Relaxed structures: Hf3Ta2S3Se7

One point defect at a time was put into Hf3Ta2S3Se7: S vacancy (site 1 of 3); Se vacancy (site 7 of 7); Ta vacancy (site 2 of 2). The perfect cell has 45 atoms. Its lattice was held, and the atoms relaxed.

A neutral S vacancy (site 1 of 3) in Hf3Ta2S3Se7 (P3m1), 45-atom cell, relaxed in r2SCAN+D3(BJ):
{"group": "P31m", "cell": {"a": 6.254, "c": 30.592}, "sites": [["Hf", "3c", 0, 0.6665, 0.6037], ["Hf", "3c", 0, 0.6666, 0.0047], ["Hf", "3c", 0, 0.6667, 0.3977], ["S", "1a", 0, 0, 0.1473], ["S", "2b", "1/3", "2/3", 0.1473], ["S", "2b", "1/3", "2/3", 0.7516], ["S", "3c", 0, 0.3336, 0.051], ["Se", "1a", 0, 0, 0.3448], ["Se", "1a", 0, 0, 0.5509], ["Se", "1a", 0, 0, 0.9515], ["Se", "2b", "1/3", "2/3", 0.3448], ["Se", "2b", "1/3", "2/3", 0.551], ["Se", "2b", "1/3", "2/3", 0.9508], ["Se", "3c", 0, 0.2967, 0.8503], ["Se", "3c", 0, 0.3328, 0.6566], ["Se", "3c", 0, "1/3", 0.4505], ["Se", "3c", 0, 0.3333, 0.2448], ["Ta", "3c", 0, 0.5976, 0.8019], ["Ta", "3c", 0, 0.6667, 0.1927]]}

A neutral S vacancy (site 1 of 3) in Hf3Ta2S3Se7 (P3m1), 45-atom cell, relaxed in rVV10:
{"group": "P31m", "cell": {"a": 6.331, "c": 30.556}, "sites": [["Hf", "3c", 0, 0.6664, 0.0052], ["Hf", "3c", 0, 0.6665, 0.6037], ["Hf", "3c", 0, 0.6667, 0.3976], ["S", "1a", 0, 0, 0.1461], ["S", "2b", "1/3", "2/3", 0.1464], ["S", "2b", "1/3", "2/3", 0.7504], ["S", "3c", 0, 0.3336, 0.052], ["Se", "1a", 0, 0, 0.3436], ["Se", "1a", 0, 0, 0.5499], ["Se", "1a", 0, 0, 0.9509], ["Se", "2b", "1/3", "2/3", 0.3436], ["Se", "2b", "1/3", "2/3", 0.5499], ["Se", "2b", "1/3", "2/3", 0.95], ["Se", "3c", 0, 0.2969, 0.8514], ["Se", "3c", 0, 0.3325, 0.6577], ["Se", "3c", 0, "1/3", 0.4514], ["Se", "3c", 0, 0.3335, 0.2456], ["Ta", "3c", 0, 0.597, 0.8017], ["Ta", "3c", 0, 0.6677, 0.1923]]}

A neutral Se vacancy (site 7 of 7) in Hf3Ta2S3Se7 (P3m1), 45-atom cell, relaxed in r2SCAN+D3(BJ):
{"group": "P31m", "cell": {"a": 6.254, "c": 30.592}, "sites": [["Hf", "3c", 0, 0.6271, 0.4], ["Hf", "3c", 0, 0.6664, 0.6037], ["Hf", "3c", 0, 0.6667, 0.0048], ["S", "1a", 0, 0, 0.1473], ["S", "1a", 0, 0, 0.7534], ["S", "2b", "1/3", "2/3", 0.1473], ["S", "2b", "1/3", "2/3", 0.7534], ["S", "3c", 0, 0.3333, 0.0513], ["Se", "1a", 0, 0, 0.5508], ["Se", "1a", 0, 0, 0.9513], ["Se", "2b", "1/3", "2/3", 0.3431], ["Se", "2b", "1/3", "2/3", 0.5505], ["Se", "2b", "1/3", "2/3", 0.9513], ["Se", "3c", 0, 0.313, 0.4507], ["Se", "3c", 0, 0.3323, 0.2448], ["Se", "3c", 0, 0.3332, 0.6563], ["Se", "3c", 0, 0.3333, 0.851], ["Ta", "3c", 0, 0.6663, 0.1926], ["Ta", "3c", 0, 0.6667, 0.7989]]}

A neutral Se vacancy (site 7 of 7) in Hf3Ta2S3Se7 (P3m1), 45-atom cell, relaxed in rVV10:
{"group": "P31m", "cell": {"a": 6.331, "c": 30.556}, "sites": [["Hf", "3c", 0, 0.6279, 0.3995], ["Hf", "3c", 0, 0.6663, 0.6038], ["Hf", "3c", 0, 0.6667, 0.0052], ["S", "1a", 0, 0, 0.1465], ["S", "1a", 0, 0, 0.7526], ["S", "2b", "1/3", "2/3", 0.1463], ["S", "2b", "1/3", "2/3", 0.753], ["S", "3c", 0, 0.3333, 0.0521], ["Se", "1a", 0, 0, 0.5499], ["Se", "1a", 0, 0, 0.9505], ["Se", "2b", "1/3", "2/3", 0.3415], ["Se", "2b", "1/3", "2/3", 0.5495], ["Se", "2b", "1/3", "2/3", 0.9505], ["Se", "3c", 0, 0.3139, 0.4514], ["Se", "3c", 0, 0.3318, 0.2457], ["Se", "3c", 0, 0.3332, 0.6575], ["Se", "3c", 0, 0.3335, 0.8522], ["Ta", "3c", 0, 0.6655, 0.1922], ["Ta", "3c", 0, 0.6679, 0.7989]]}

A neutral Ta vacancy (site 2 of 2) in Hf3Ta2S3Se7 (P3m1), 45-atom cell, relaxed in r2SCAN+D3(BJ):
{"group": "P31m", "cell": {"a": 6.254, "c": 30.592}, "sites": [["Hf", "1a", 0, 0, 0.0035], ["Hf", "1a", 0, 0, 0.4009], ["Hf", "1a", 0, 0, 0.6051], ["Hf", "2b", "1/3", "2/3", 0.0034], ["Hf", "2b", "1/3", "2/3", 0.4002], ["Hf", "2b", "1/3", "2/3", 0.6051], ["S", "3c", 0, 0.3333, 0.7538], ["S", "3c", 0, 0.3412, 0.1455], ["S", "3c", 0, 0.6666, 0.0495], ["Se", "3c", 0, 0.3321, 0.3478], ["Se", "3c", 0, 0.3333, 0.9497], ["Se", "3c", 0, 0.3333, 0.5524], ["Se", "3c", 0, 0.5963, 0.2436], ["Se", "3c", 0, 0.6658, 0.4535], ["Se", "3c", 0, 0.6667, 0.658], ["Se", "3c", 0, 0.6667, 0.8513], ["Ta", "1a", 0, 0, 0.7992], ["Ta", "2b", "1/3", "2/3", 0.184], ["Ta", "2b", "1/3", "2/3", 0.7992]]}

A neutral Ta vacancy (site 2 of 2) in Hf3Ta2S3Se7 (P3m1), 45-atom cell, relaxed in rVV10:
{"group": "P31m", "cell": {"a": 6.331, "c": 30.556}, "sites": [["Hf", "1a", 0, 0, 0.0046], ["Hf", "1a", 0, 0, 0.3996], ["Hf", "1a", 0, 0, 0.6047], ["Hf", "2b", "1/3", "2/3", 0.0045], ["Hf", "2b", "1/3", "2/3", 0.3989], ["Hf", "2b", "1/3", "2/3", 0.6047], ["S", "3c", 0, 0.3333, 0.7533], ["S", "3c", 0, 0.3398, 0.1458], ["S", "3c", 0, 0.6665, 0.0511], ["Se", "3c", 0, 0.3321, 0.3454], ["Se", "3c", 0, 0.3332, 0.9497], ["Se", "3c", 0, 0.3333, 0.5509], ["Se", "3c", 0, 0.609, 0.2446], ["Se", "3c", 0, 0.6658, 0.4533], ["Se", "3c", 0, 0.6667, 0.6586], ["Se", "3c", 0, "2/3", 0.8526], ["Ta", "1a", 0, 0, 0.7993], ["Ta", "2b", "1/3", "2/3", 0.1845], ["Ta", "2b", "1/3", "2/3", 0.7993]]}
